Relaxed structures: Fe2PdNi

In Fe2PdNi, every Ni atom was replaced by Mn, Co, Cu or Pt. Each began in the structure of Fe2PdNi, and the atoms and the lattice relaxed within its symmetry.

Fe2PdPt (P3m1), held on the lattice of Fe2PdNi, spin-polarized, relaxed in PBEsol (VASP):
{"group": "P3m1", "cell": {"a": 2.584, "c": 8.39}, "sites": [["Fe", "1b", "1/3", "2/3", 0.6315], ["Fe", "1c", "2/3", "1/3", 0.8664], ["Pd", "1c", "2/3", "1/3", 0.3895], ["Pt", "1b", "1/3", "2/3", 0.1127]]}
